Relaxed structures: Ni4AgAl5

In Ni4AgAl5, every Ag atom was replaced by Co, Rh or Pt. Each began in the structure of Ni4AgAl5, and the atoms and the lattice relaxed within its symmetry.

Ni4AgAl5 (P4/mmm), relaxed in r2SCAN (VASP):
{"group": "P4/mmm", "cell": {"a": 2.879, "c": 15.178}, "sites": [["Ag", "1a", 0, 0, 0], ["Al", "1d", 0.5, 0.5, 0.5], ["Al", "2h", 0.5, 0.5, 0.128], ["Al", "2h", 0.5, 0.5, 0.3136], ["Ni", "2g", 0, 0, 0.219], ["Ni", "2g", 0, 0, 0.4073]]}

Ni4AgAl5 (P4/mmm), relaxed in PBEsol (VASP):
{"group": "P4/mmm", "cell": {"a": 2.878, "c": 15.149}, "sites": [["Ag", "1a", 0, 0, 0], ["Al", "1d", 0.5, 0.5, 0.5], ["Al", "2h", 0.5, 0.5, 0.1265], ["Al", "2h", 0.5, 0.5, 0.313], ["Ni", "2g", 0, 0, 0.2179], ["Ni", "2g", 0, 0, 0.4067]]}

Ni4CoAl5 (P4/mmm), relaxed in r2SCAN (VASP):
{"group": "P4/mmm", "cell": {"a": 2.844, "c": 14.364}, "sites": [["Al", "1d", 0.5, 0.5, 0.5], ["Al", "2h", 0.5, 0.5, 0.0985], ["Al", "2h", 0.5, 0.5, 0.2993], ["Co", "1a", 0, 0, 0], ["Ni", "2g", 0, 0, 0.1987], ["Ni", "2g", 0, 0, 0.3991]]}

Ni4RhAl5 (P4/mmm), relaxed in PBEsol (VASP):
{"group": "P4/mmm", "cell": {"a": 2.89, "c": 14.417}, "sites": [["Al", "1d", 0.5, 0.5, 0.5], ["Al", "2h", 0.5, 0.5, 0.1072], ["Al", "2h", 0.5, 0.5, 0.3038], ["Ni", "2g", 0, 0, 0.2053], ["Ni", "2g", 0, 0, 0.4018], ["Rh", "1a", 0, 0, 0]]}

Ni4PtAl5 (P4/mmm), relaxed in r2SCAN (VASP):
{"group": "P4/mmm", "cell": {"a": 2.9, "c": 14.578}, "sites": [["Al", "1d", 0.5, 0.5, 0.5], ["Al", "2h", 0.5, 0.5, 0.1144], ["Al", "2h", 0.5, 0.5, 0.307], ["Ni", "2g", 0, 0, 0.2104], ["Ni", "2g", 0, 0, 0.4041], ["Pt", "1a", 0, 0, 0]]}

Ni4PtAl5 (P4/mmm), relaxed in PBEsol (VASP):
{"group": "P4/mmm", "cell": {"a": 2.899, "c": 14.574}, "sites": [["Al", "1d", 0.5, 0.5, 0.5], ["Al", "2h", 0.5, 0.5, 0.1142], ["Al", "2h", 0.5, 0.5, 0.3069], ["Ni", "2g", 0, 0, 0.2102], ["Ni", "2g", 0, 0, 0.404], ["Pt", "1a", 0, 0, 0]]}

Ni4CoAl5 (P4/mmm), held on the lattice of Ni4AgAl5, relaxed in r2SCAN (VASP):
{"group": "P4/mmm", "cell": {"a": 2.88, "c": 15.175}, "sites": [["Al", "1d", 0.5, 0.5, 0.5], ["Al", "2h", 0.5, 0.5, 0.0973], ["Al", "2h", 0.5, 0.5, 0.2987], ["Co", "1a", 0, 0, 0], ["Ni", "2g", 0, 0, 0.1975], ["Ni", "2g", 0, 0, 0.3996]]}

Ni4CoAl5 (P4/mmm), held on the lattice of Ni4AgAl5, relaxed in PBEsol (VASP):
{"group": "P4/mmm", "cell": {"a": 2.878, "c": 15.149}, "sites": [["Al", "1d", 0.5, 0.5, 0.5], ["Al", "2h", 0.5, 0.5, 0.0972], ["Al", "2h", 0.5, 0.5, 0.2989], ["Co", "1a", 0, 0, 0], ["Ni", "2g", 0, 0, 0.1978], ["Ni", "2g", 0, 0, 0.3997]]}
